Crystal record: V2CuSi (P4/mmm)

This crystal was derived from V2CuAl (P4/mmm) by replacing Al by Si.

How was it computed?
The geometry is from r2SCAN (our DFT code, 500 eV cutoff) under symmetry constraints. Values from the hybrid HSE06 (our DFT code) follow a separate relaxation.

Computing times, on virtual CPUs of a shared AMD EPYC server
Method | k-points | One run
r2SCAN (our DFT code) | 11×11×9 | 27 s on 1 CPU
revTPSS (VASP) | 11×11×9 | not given
rMS-RPBEl (VASP) | 11×11×9 | not given
HSE06 (our DFT code) | 9×9×7 | 68 s on 2 CPUs
HISS (our DFT code) | 9×9×7 | 46 s on 2 CPUs
RPA@r2SCAN (VASP) | n/a | not given
One run is the wall time to compute the 4-atom cell from scratch, at fixed geometry with those k-points, plus any analysis of its bands, orbitals and charges, which differs between methods. The RPA's time for a cell covers about twenty starts of its program, on the primitive cell and several k-meshes, which count as one run.

The plasma energy is the unscreened one, from the bands' slopes on the Fermi surface, which was sampled on a fine grid of its own, and not on the k-mesh. It is not the plasmon's energy, which is shifted by transitions between bands. Among metals that have been measured, Drude fits to optical data mostly come within 10% of such values for simple and noble metals. They are up to about 40% lower for transition metals and their compounds, and lower still for strongly correlated ones. The mean over directions is a root mean square. The product ρλ of resistivity and mean free path follows from the Fermi surface alone, which was sampled on a fine grid of its own, and not on the k-mesh. It assumes one mean free path λ for all electrons, and gives neither ρ nor λ by itself. The smaller it is, the less resistivity a thin film's or wire's surfaces add. As a guide to real films it is rough: among metals that have been measured, fits to resistivity against thickness match it for some, and are larger for most, at times tenfold. The mean over directions is a harmonic one. HSE06 tends to make a metal's bands too wide and its moments too large, so a GGA is often nearer to measurement.

Where are the atoms?
The crystal is tetragonal (P4/mmm). Its primitive cell in extended XYZ format, in Å:
4
Lattice="3.5518 0 0 0 3.5518 0 0 0 3.9366" pbc="T T T"
Si 1.776 1.776 0
V 0 1.776 1.968
V 1.776 0 1.968
Cu 0 0 0

What does the calculation predict?
Property | r2SCAN | HSE06
Formation energy (eV/atom) | −0.288 | −0.325
Volume per atom (Å³) | 12.42 | 12.41
Drude plasma energy (mean over directions), in eV | 4.82 | n/a
Resistivity times mean free path, ρλ (mean over directions), in 10⁻¹⁶ Ω m² | 10.59 | n/a

It has no band gap in r2SCAN, and the states at the Fermi level are mainly V d. It has none in HSE06 or HISS either.

What is known of its stability?
At 0 K, PBEsol in our DFT code finds an imaginary vibration in a supercell of 192 atoms, which may only come from too few k-points, though PBEsol in the program GPAW finds no imaginary vibration at the zone centre. The RPA's numerical error is about 5 meV per atom in a crystal with a clear gap and 15 in one without, or at times three times that, so it doesn't resolve smaller differences. In RPA@r2SCAN (VASP), at the r2SCAN geometry, this crystal's formation energy from the elements is −0.223 eV/atom.